Relaxed structures: LuCuAl

Films of LuCuAl with (10-10) faces were cut to different thicknesses. Each has the bulk's composition, and bare surfaces. The in-plane lattice was held at the bulk's, and all atoms relaxed.

LuCuAl (P-62m), relaxed in r2SCAN:
{"group": "P-62m", "cell": {"a": 7.002, "c": 3.786}, "sites": [["Al", "3g", 0, 0.7592, 0.5], ["Cu", "1a", 0, 0, 0], ["Cu", "2d", "1/3", "2/3", 0.5], ["Lu", "3f", 0, 0.4146, 0]]}

LuCuAl (P-62m), relaxed in PBEsol:
{"group": "P-62m", "cell": {"a": 6.963, "c": 3.759}, "sites": [["Al", "3g", 0, 0.7573, 0.5], ["Cu", "1a", 0, 0, 0], ["Cu", "2d", "1/3", "2/3", 0.5], ["Lu", "3f", 0, 0.4141, 0]]}

The (10-10) surface of LuCuAl (P-62m), 6.0 Å film, relaxed in r2SCAN:
9
Lattice="7.0028 0 0 0 3.7846 0 0 0 17.9992" pbc="T T F"
Lu 2.042 0 6.605
Cu 6.956 1.892 7.095
Al 4.39 1.892 7.526
Cu 3.503 0 9
Lu 6.373 0 9
Al 1.862 1.892 9
Al 4.39 1.892 10.474
Cu 6.956 1.892 10.904
Lu 2.042 0 11.394

The (10-10) surface of LuCuAl (P-62m), 6.0 Å film, relaxed in PBEsol:
9
Lattice="6.9635 0 0 0 3.7588 0 0 0 17.9992" pbc="T T F"
Lu 2.021 0 6.624
Cu 6.922 1.879 7.107
Al 4.376 1.879 7.514
Cu 3.486 0 9
Lu 6.339 0 9
Al 1.835 1.879 9
Al 4.376 1.879 10.485
Cu 6.922 1.879 10.892
Lu 2.021 0 11.375

The (10-10) surface of LuCuAl (P-62m), 12.1 Å film, relaxed in r2SCAN:
18
Lattice="7.0028 0 0 0 3.7846 0 0 0 24.0298" pbc="T T F"
Lu 2.071 0 6.583
Cu 6.981 1.892 7.071
Al 4.373 1.892 7.526
Cu 3.496 0 9.018
Lu 6.375 0 8.964
Al 1.824 1.892 9.004
Al 4.356 1.892 10.46
Cu 6.99 1.892 10.988
Lu 2.049 0 11.485
Lu 5.55 0 12.545
Cu 3.488 1.892 13.042
Al 0.855 1.892 13.57
Cu 6.998 0 15.012
Al 5.325 1.892 15.026
Lu 2.874 0 15.066
Al 0.871 1.892 16.504
Cu 3.48 1.892 16.958
Lu 5.573 0 17.447

The (10-10) surface of LuCuAl (P-62m), 12.1 Å film, relaxed in PBEsol:
18
Lattice="6.9635 0 0 0 3.7588 0 0 0 24.0298" pbc="T T F"
Lu 2.044 0 6.622
Cu 6.941 1.879 7.105
Al 4.36 1.879 7.53
Cu 3.48 0 9.034
Lu 6.337 0 8.988
Al 1.8 1.879 9.027
Al 4.34 1.879 10.479
Cu 6.954 1.879 10.998
Lu 2.043 0 11.484
Lu 5.525 0 12.546
Cu 3.472 1.879 13.032
Al 0.858 1.879 13.55
Lu 2.856 0 15.042
Cu 6.962 0 14.996
Al 5.282 1.879 15.003
Al 0.878 1.879 16.5
Cu 3.459 1.879 16.924
Lu 5.525 0 17.408

The (10-10) surface of LuCuAl (P-62m), 18.1 Å film, relaxed in r2SCAN:
27
Lattice="7.0028 0 0 0 3.7846 0 0 0 30.0604" pbc="T T F"
Lu 2.077 0 6.551
Cu 6.982 1.892 7.041
Al 4.364 1.892 7.502
Lu 6.379 0 8.937
Cu 3.496 0 8.995
Al 1.824 1.892 8.988
Al 4.352 1.892 10.441
Cu 6.993 1.892 10.976
Lu 2.042 0 11.476
Lu 5.562 0 12.527
Cu 3.501 1.892 13.02
Al 0.845 1.892 13.565
Lu 2.889 0 15.03
Cu 7.002 0 15.03
Al 5.315 1.892 15.03
Al 0.845 1.892 16.495
Cu 3.501 1.892 17.041
Lu 5.562 0 17.533
Lu 2.042 0 18.584
Cu 6.993 1.892 19.085
Al 4.352 1.892 19.619
Cu 3.496 0 21.065
Lu 6.379 0 21.123
Al 1.824 1.892 21.072
Al 4.364 1.892 22.558
Cu 6.982 1.892 23.02
Lu 2.077 0 23.509

The (10-10) surface of LuCuAl (P-62m), 18.1 Å film, relaxed in PBEsol:
27
Lattice="6.9635 0 0 0 3.7588 0 0 0 30.0604" pbc="T T F"
Lu 2.051 0 6.604
Cu 6.944 1.879 7.092
Al 4.352 1.879 7.522
Cu 3.479 0 9.028
Lu 6.341 0 8.978
Al 1.8 1.879 9.027
Al 4.334 1.879 10.479
Cu 6.957 1.879 11.003
Lu 2.035 0 11.492
Lu 5.533 0 12.547
Cu 3.48 1.879 13.031
Al 0.848 1.879 13.563
Cu 0 0 15.03
Lu 2.87 0 15.03
Al 5.273 1.879 15.03
Al 0.848 1.879 16.498
Cu 3.48 1.879 17.029
Lu 5.533 0 17.513
Lu 2.035 0 18.568
Cu 6.957 1.879 19.058
Al 4.334 1.879 19.582
Cu 3.479 0 21.033
Al 1.8 1.879 21.033
Lu 6.341 0 21.083
Al 4.352 1.879 22.539
Cu 6.944 1.879 22.968
Lu 2.051 0 23.456
